Relaxed structures: WReO6

The amount of As in WReO6 was varied, by putting it in place of one O atom (site 1 of 5) in cells of 32 and 16 atoms. In each cell the atoms and the lattice relaxed.

As substituting for O (site 1 of 5) in WReO6 (Pmma), 4.17% As, relaxed in PBEsol:
32
Lattice="5.4771 0.1767 -3.747 -5.4771 -0.1767 -3.747 0.3595 10.6833 3.747" pbc="T T T"
O -1.224 1.297 -5.615
O -5.169 0.02 -3.747
O 0.519 0.432 -3.747
W -1.165 1.431 -3.747
W 4.317 1.632 -3.747
O -2.755 2.404 -3.747
O 2.729 2.609 -3.747
O -0.061 2.88 -3.747
Re 1.482 4.063 -3.747
O -2.514 5.081 -3.747
O 2.961 5.173 -3.747
O 0.217 5.445 -3.747
Re -1.316 6.476 -3.747
O -0.091 8.156 -3.747
O -1.224 1.297 -1.879
O -3.999 3.871 -1.878
O 1.479 4.047 -1.869
O -1.304 6.5 -1.898
O 1.746 9.422 -1.889
O 4.173 6.676 -1.849
O -0.009 2.871 0
Re 1.504 4.077 0
O 0.243 5.499 0
Re -1.335 6.462 0
O -2.929 7.543 0
O 2.748 7.932 0
As -0.436 8.729 0
W -4.087 8.979 0
W 2.046 9.671 0
O -1.577 10.047 0
O 3.558 10.613 0
O 1.746 9.422 1.889

As substituting for O (site 1 of 5) in WReO6 (Pmma), 8.33% As, relaxed in PBEsol:
16
Lattice="0 0 -3.7521 5.34 0.3189 0 -0.6329 -11.2126 0" pbc="T T T"
O 3.663 -9.541 -1.876
O 0.791 -6.986 -1.876
O 3.313 -4.175 -1.876
O 1.869 -1.145 -1.876
O -0.044 -10.879 0
W 3.623 -9.403 0
O 2.123 -8.366 0
O 4.78 -7.986 0
Re 0.798 -6.932 0
O 2.102 -5.654 0
O 4.795 -5.37 0
Re 3.371 -4.171 0
O 1.74 -2.963 0
As 4.971 -2.311 0
W 1.787 -0.988 0
O 3.315 0.04 0
